Computed properties of Sr3Ga3SiGe2H3 (R3)

Sr3Ga3SiGe2H3 was built from SrGaGeH (P3m1) by replacing 33.3% of the Ge by Si in an ordered pattern.

How was it computed?
Structure relaxed by PBEsol in the program VASP. Relaxed separately: the machine-learned potential PET-OMAD-S.

Computing times, on virtual CPUs of a shared server
Method | k-points | One run
PBEsol (VASP) | 4×4×4 | not given
r2SCAN (GPAW) | 4×4×4 | 2.2 min on 2 CPUs
PET-OMAD-S | n/a | under 1 s on 1 CPU
One run is the wall time to compute the 12-atom cell from scratch, at fixed geometry with those k-points, plus any analysis of its bands, orbitals and charges, which differs between methods.

The thermal expansion is from quasi-harmonic theory to first order, for the perfect crystal. Against 85 measured crystals, PBEsol's mean coefficient was typically 8% off in insulators and 12% in metals, mostly too low, and one time in ten a quarter off or more. The phonons were computed in supercells, with k-meshes of their own. The learned potential's expansion is only a rough guide: typically 10% off PBEsol's, and at times a third or more.

Where are the atoms?
The crystal is trigonal (R3). Its primitive cell in extended XYZ format, in Å:
12
Lattice="4.1825 0 4.8638 -2.0913 3.6222 4.8638 -2.0913 -3.6222 4.8638" pbc="T T T"
H -0.005 -2.413 9.305
H 2.092 1.203 9.305
H -2.087 1.21 9.305
Ga -0.022 -2.425 7.557
Ga 2.111 1.194 7.557
Ga -2.089 1.231 7.557
Si 0 0 2.176
Ge 0 0 6.985
Ge 0 0 11.855
Sr 2.088 -1.216 9.72
Sr -2.097 -1.201 9.72
Sr 0.009 2.416 9.72

What is known of its stability?
At 0 K, PBEsol finds no imaginary vibration at the zone centre.

What does the calculation predict?
Method | Band gap (eV) | Formation energy (eV/atom) | Volume per atom (Å³) | Mean linear thermal expansion coefficient at 300 K (10⁻⁶/K)
PBEsol | 0.33 | −0.512 | 18.42 | 14.1
PET-OMAD-S | n/a | −0.513 | 18.38 | 19.0

In PBEsol the gap is indirect; the valence edge is mainly Ge p and H s. r2SCAN in the program GPAW disagrees on the band gap, giving 0.72 eV. Local-orbital PBE in the program CP2K disagrees on the band gap, giving 0.58 eV.